Tetragonal Co8Sb3As from first principles

Co8Sb3As was modelled from Cu8Sb3As (P4mm; itself made from Cu2Sb by substitution) by replacing Cu by Co.

Method
PBEsol: plane-wave DFT (VASP), gave the structure
SevenNet-l3i5: machine-learned potential, relaxed for itself

Computing times, on virtual CPUs of a shared server
Method | k-points | One run
PBEsol (VASP) | 9×9×3 | 5.2 min on 4 CPUs
SevenNet-l3i5 | n/a | 1 s on 1 CPU
One run is the wall time to compute the 12-atom cell from scratch, at fixed geometry with those k-points, plus any analysis of its bands, orbitals and charges, which differs between methods.

A machine-learned potential finds that this structure, once disturbed, distorts and gains at least 6 meV per atom. The density of states is a broadened average over interpolated bands, and can be 20% or more from the value at the Fermi level itself. Bulk Co8Sb3As was computed with parallel spins. At its relaxed geometry under PBEsol, the lower of two antiparallel starts ends within 15 meV per magnetic atom, so the true order is left open.

Structure
The crystal is tetragonal (P4mm). Its primitive cell in POSCAR format:
Co8Sb3As
1.0
3.6841 0 0
0 3.6841 0
0 0 11.8058
Co As Sb
8 1 3
Direct
0 0.5 0.9904
0.5 0 0.9904
0.5 0.5 0.132
0 0 0.3644
0 0.5 0.5019
0.5 0 0.5019
0.5 0.5 0.6598
0 0 0.8553
0.5 0.5 0.8599
0.5 0.5 0.347
0 0 0.1494
0 0 0.6476

Properties
Method | Formation energy (eV/atom) | Spin moment per atom (μB) | Volume per atom (Å³) | Density of states within 0.4 eV of E_F (states/eV per atom)
PBEsol | 0.013 | 0.43 | 13.35 | 1.36
SevenNet-l3i5 | −0.031 | n/a | 13.90 | n/a

It has no band gap in PBEsol, and the states at the Fermi level are mainly Co d.

Stability
At 0 K, SevenNet-l3i5 finds it unstable, with imaginary vibration at the zone centre (down to 38i cm⁻¹).